Relaxed structures: ZrRh2Cu

In ZrRh2Cu, every Zr atom was replaced by Ti, Nb or Hf. Each began in the structure of ZrRh2Cu, and the atoms and the lattice relaxed within its symmetry.

ZrRh2Cu (P4/mmm), relaxed in LDA (VASP):
{"group": "P4/mmm", "cell": {"a": 3.954, "c": 3.628}, "sites": [["Cu", "1c", 0.5, 0.5, 0], ["Rh", "2e", 0, 0.5, 0.5], ["Zr", "1a", 0, 0, 0]]}

ZrRh2Cu (P4/mmm), relaxed in vdW-DF3-opt1 (Quantum ESPRESSO):
{"group": "P4/mmm", "cell": {"a": 3.998, "c": 3.658}, "sites": [["Cu", "1c", 0.5, 0.5, 0], ["Rh", "2e", 0, 0.5, 0.5], ["Zr", "1a", 0, 0, 0]]}

ZrRh2Cu (P4/mmm), relaxed in r2SCAN+SOC (our DFT code):
{"group": "P4/mmm", "cell": {"a": 4.021, "c": 3.653}, "sites": [["Cu", "1c", 0.5, 0.5, 0], ["Rh", "2e", 0, 0.5, 0.5], ["Zr", "1a", 0, 0, 0]]}

ZrRh2Cu (P4/mmm), relaxed in HSE06 (our DFT code):
{"group": "P4/mmm", "cell": {"a": 4.007, "c": 3.658}, "sites": [["Cu", "1c", 0.5, 0.5, 0], ["Rh", "2e", 0, 0.5, 0.5], ["Zr", "1a", 0, 0, 0]]}

TiRh2Cu (P4/mmm), relaxed in PBEsol (our DFT code):
{"group": "P4/mmm", "cell": {"a": 3.885, "c": 3.506}, "sites": [["Cu", "1c", 0.5, 0.5, 0], ["Rh", "2e", 0, 0.5, 0.5], ["Ti", "1a", 0, 0, 0]]}

TiRh2Cu (P4/mmm), relaxed in LDA (VASP):
{"group": "P4/mmm", "cell": {"a": 3.855, "c": 3.479}, "sites": [["Cu", "1c", 0.5, 0.5, 0], ["Rh", "2e", 0, 0.5, 0.5], ["Ti", "1a", 0, 0, 0]]}

TiRh2Cu (P4/mmm), relaxed in vdW-DF3-opt1 (Quantum ESPRESSO):
{"group": "P4/mmm", "cell": {"a": 3.9, "c": 3.508}, "sites": [["Cu", "1c", 0.5, 0.5, 0], ["Rh", "2e", 0, 0.5, 0.5], ["Ti", "1a", 0, 0, 0]]}

TiRh2Cu (P4/mmm), relaxed in r2SCAN+SOC (our DFT code):
{"group": "P4/mmm", "cell": {"a": 3.922, "c": 3.496}, "sites": [["Cu", "1c", 0.5, 0.5, 0], ["Rh", "2e", 0, 0.5, 0.5], ["Ti", "1a", 0, 0, 0]]}

TiRh2Cu (P4/mmm), relaxed in HSE06 (our DFT code):
{"group": "P4/mmm", "cell": {"a": 3.93, "c": 3.466}, "sites": [["Cu", "1c", 0.5, 0.5, 0], ["Rh", "2e", 0, 0.5, 0.5], ["Ti", "1a", 0, 0, 0]]}

NbRh2Cu (P4/mmm), relaxed in LDA (VASP):
{"group": "P4/mmm", "cell": {"a": 3.919, "c": 3.526}, "sites": [["Cu", "1c", 0.5, 0.5, 0], ["Nb", "1a", 0, 0, 0], ["Rh", "2e", 0, 0.5, 0.5]]}

NbRh2Cu (P4/mmm), relaxed in vdW-DF3-opt1 (Quantum ESPRESSO):
{"group": "P4/mmm", "cell": {"a": 3.959, "c": 3.557}, "sites": [["Cu", "1c", 0.5, 0.5, 0], ["Nb", "1a", 0, 0, 0], ["Rh", "2e", 0, 0.5, 0.5]]}

HfRh2Cu (P4/mmm), relaxed in LDA (VASP):
{"group": "P4/mmm", "cell": {"a": 3.939, "c": 3.603}, "sites": [["Cu", "1c", 0.5, 0.5, 0], ["Hf", "1a", 0, 0, 0], ["Rh", "2e", 0, 0.5, 0.5]]}

HfRh2Cu (P4/mmm), relaxed in vdW-DF3-opt1 (Quantum ESPRESSO):
{"group": "P4/mmm", "cell": {"a": 3.983, "c": 3.634}, "sites": [["Cu", "1c", 0.5, 0.5, 0], ["Hf", "1a", 0, 0, 0], ["Rh", "2e", 0, 0.5, 0.5]]}

HfRh2Cu (P4/mmm), relaxed in r2SCAN+SOC (our DFT code):
{"group": "P4/mmm", "cell": {"a": 4.004, "c": 3.633}, "sites": [["Cu", "1c", 0.5, 0.5, 0], ["Hf", "1a", 0, 0, 0], ["Rh", "2e", 0, 0.5, 0.5]]}

HfRh2Cu (P4/mmm), relaxed in HSE06 (our DFT code):
{"group": "P4/mmm", "cell": {"a": 4.0, "c": 3.648}, "sites": [["Cu", "1c", 0.5, 0.5, 0], ["Hf", "1a", 0, 0, 0], ["Rh", "2e", 0, 0.5, 0.5]]}

NbRh2Cu (P4/mmm), held on the lattice of ZrRh2Cu, relaxed in r2SCAN (our DFT code):
{"group": "P4/mmm", "cell": {"a": 4.021, "c": 3.651}, "sites": [["Cu", "1c", 0.5, 0.5, 0], ["Nb", "1a", 0, 0, 0], ["Rh", "2e", 0, 0.5, 0.5]]}

NbRh2Cu (P4/mmm), held on the lattice of ZrRh2Cu, relaxed in PBEsol (our DFT code):
{"group": "P4/mmm", "cell": {"a": 3.983, "c": 3.652}, "sites": [["Cu", "1c", 0.5, 0.5, 0], ["Nb", "1a", 0, 0, 0], ["Rh", "2e", 0, 0.5, 0.5]]}

NbRh2Cu (P4/mmm), held on the lattice of ZrRh2Cu, relaxed in LDA (VASP):
{"group": "P4/mmm", "cell": {"a": 3.954, "c": 3.628}, "sites": [["Cu", "1c", 0.5, 0.5, 0], ["Nb", "1a", 0, 0, 0], ["Rh", "2e", 0, 0.5, 0.5]]}

NbRh2Cu (P4/mmm), held on the lattice of ZrRh2Cu, relaxed in vdW-DF3-opt1 (Quantum ESPRESSO):
{"group": "P4/mmm", "cell": {"a": 3.998, "c": 3.658}, "sites": [["Cu", "1c", 0.5, 0.5, 0], ["Nb", "1a", 0, 0, 0], ["Rh", "2e", 0, 0.5, 0.5]]}

NbRh2Cu (P4/mmm), held on the lattice of ZrRh2Cu, relaxed in r2SCAN+SOC (our DFT code):
{"group": "P4/mmm", "cell": {"a": 4.021, "c": 3.653}, "sites": [["Cu", "1c", 0.5, 0.5, 0], ["Nb", "1a", 0, 0, 0], ["Rh", "2e", 0, 0.5, 0.5]]}

NbRh2Cu (P4/mmm), held on the lattice of ZrRh2Cu, relaxed in HSE06 (our DFT code):
{"group": "P4/mmm", "cell": {"a": 4.007, "c": 3.657}, "sites": [["Cu", "1c", 0.5, 0.5, 0], ["Nb", "1a", 0, 0, 0], ["Rh", "2e", 0, 0.5, 0.5]]}
